Computed properties of Sr6AgN (C2/m)

Sr6AgN was modelled from Sr6AuN (C2/m) by replacing Au by Ag.

Our DFT code relaxed the cell in r2SCAN, with our DFT code's soft PAW datasets, plane waves to 500 eV, Gaussian smearing of 0.1 eV. A copy was also relaxed with the hybrid HSE06 (our DFT code) and PBEsol (our DFT code).

Computing times, on virtual CPUs of a shared AMD EPYC server
Method | k-points | One run
r2SCAN (our DFT code) | 7×7×6 | 2.2 min on 1 CPU
PBEsol (our DFT code) | 7×7×6 | 67 s on 1 CPU
MS-B86bl (VASP) | 7×7×6 | not given
r2SCAN+D3(BJ) (our DFT code) | 7×7×6 | 76 s on 1 CPU
HSE06 (our DFT code) | 6×6×5 | 60 s on 8 CPUs
One run is the wall time to compute the 8-atom cell from scratch, at fixed geometry with those k-points, plus any analysis of its bands, orbitals and charges, which differs between methods.

HSE06 tends to make a metal's bands too wide and its moments too large, so a GGA is often nearer to measurement. The density of states is a broadened average over interpolated bands, and can be 20% or more from the value at the Fermi level itself.

The crystal is monoclinic (C2/m). Its primitive cell in POSCAR format:
Sr6AgN
1.0
3.7399 -6.2498 0.0165
3.7399 6.2498 0.0165
-2.0233 0 6.878
N Sr Ag
1 6 1
Direct
0.5 0.5 0.5
0.2543 0.2543 0.6994
0.7457 0.7457 0.3006
0.8421 0.5408 0.7359
0.1579 0.4592 0.2641
0.4592 0.1579 0.2641
0.5408 0.8421 0.7359
0 0 0

At 0 K, r2SCAN finds no imaginary vibration at the zone centre, though the machine-learned potential PET-MAD-S 1.6 finds it unstable, with imaginary vibration in a supercell of 64 atoms (down to 39i cm⁻¹).

Property | Method and value
Formation energy (eV/atom) | r2SCAN gives −0.267, HSE06 gives −0.191, PBEsol gives −0.240
Volume per atom (Å³) | r2SCAN gives 40.24, HSE06 gives 40.75, PBEsol gives 38.23
Bulk modulus (GPa) | HSE06 gives 18, PBEsol gives 19
Density of states at E_F (states/eV per atom) | r2SCAN gives 0.74, HSE06 gives 0.66, PBEsol gives 0.80
Shear modulus (GPa) | HSE06 gives 9, PBEsol gives 10
Debye temperature from elasticity (K) | HSE06 gives 159, PBEsol gives 164

It has no band gap in r2SCAN. It has none in HSE06 either. Local-orbital LDA in the program SIESTA disagrees on the volume per atom, giving 34.88 Å³.